Crystal record: Tm2Fe3Ge3 (Amm2)

The starting structure is that of Sc2Nb3Ge3 (Amm2), with Sc replaced by Tm, and Nb replaced by Fe.

Method
VASP relaxed the atoms and the lattice in PBE, with PBE PAW potentials (Fe_pv, Ge_d, Tm_3), a 520 eV cutoff, Gaussian smearing of 0.1 eV and 5×4×4 k-points along the computed cell's own vectors. The spins are collinear and spin–orbit coupling is left out, so no moment has an orbital part. An atom's moment is the part within a sphere round it, so the atoms' moments needn't add up to the cell's. In a test, such moments on V to Ni lay typically 0.2 to 0.4 μB from measured ordered moments. In a test, a search of spin orders like the one below ended with antiparallel spins for three in four known antiferromagnets, and with parallel ones for seven in eight ferromagnets.

Computing times, on virtual CPUs of a shared server
Method | k-points | Work | Runs | Total CPU time
PBE (VASP) | 5×4×4 | 1 cell of 16 atoms, relaxed | 6 | 3.9 h
A total includes any relaxation, mostly from another method's geometry, and further runs for band edges, spin states, other properties or references, whose cells and meshes can differ.

The 4f electrons of Tm are frozen in the core, as in Tm³⁺, so no computed moment includes theirs. By Hund's rules the free ion has 7 μB, from spin and orbit together, and a crystal's field can lower that. The PBE formation energy is against the pure elements, each relaxed by the same method, and has no fitted corrections. In a test on known compounds, such values lay typically 0.05 eV per atom from measured enthalpies, and over 0.18 in one case of ten. It doesn't show whether the crystal is stable against other compounds.

Results
Property | Method and value
Net spin moment of the 16-atom cell, without the 4f electrons of Tm | PBE gives 12.56 μB
Formation energy | PBE gives −0.216 eV/atom
Volume | PBE gives 16.73 Å³ per atom

In PBE the state given has parallel spins, and no gap or one of under 0.1 eV. Its spins started with sizes of 3 μB on Fe. The crystal was first relaxed from a start with parallel spins, and two other patterns of signs were then tried at that geometry. The first state is the one given. The nearest other had antiparallel spins that cancel, and lay 43 meV per atom of Fe above it. An order that wasn't tried may lie lower. The relaxation kept the symmetry of the atoms and their starting spins. Any distortions of under 0.02 Å were then averaged out.

Structure
The crystal is orthorhombic (Amm2). Its 16-atom cell in fractional coordinates:
a, b, c = 5.173, 7.901, 7.901 Å; α, β, γ = 124.04°, 90°, 90°
Fe 0.5 0.996 0.7251
Fe 0.5 0.7251 0.996
Fe 0.2514 0.339 0.6625
Fe 0.2514 0.6625 0.339
Fe 0.7486 0.6625 0.339
Fe 0.7486 0.339 0.6625
Ge 0 0.4141 0.4141
Ge 0 0.9915 0.5961
Ge 0 0.5961 0.9915
Ge 0.5 0.6217 0.6217
Ge 0.5 0.9824 0.3984
Ge 0.5 0.3984 0.9824
Tm 0 0.7846 0.7846
Tm 0 0.0017 0.2626
Tm 0 0.2626 0.0017
Tm 0.5 0.223 0.223

Spin moments in μB, without the 4f electrons of Tm, in the same order of atoms:
PBE: 2.47 2.47 2.28 2.28 2.28 2.28 −0.06 −0.04 −0.04 −0.07 −0.07 −0.07 −0.21 −0.19 −0.19 −0.25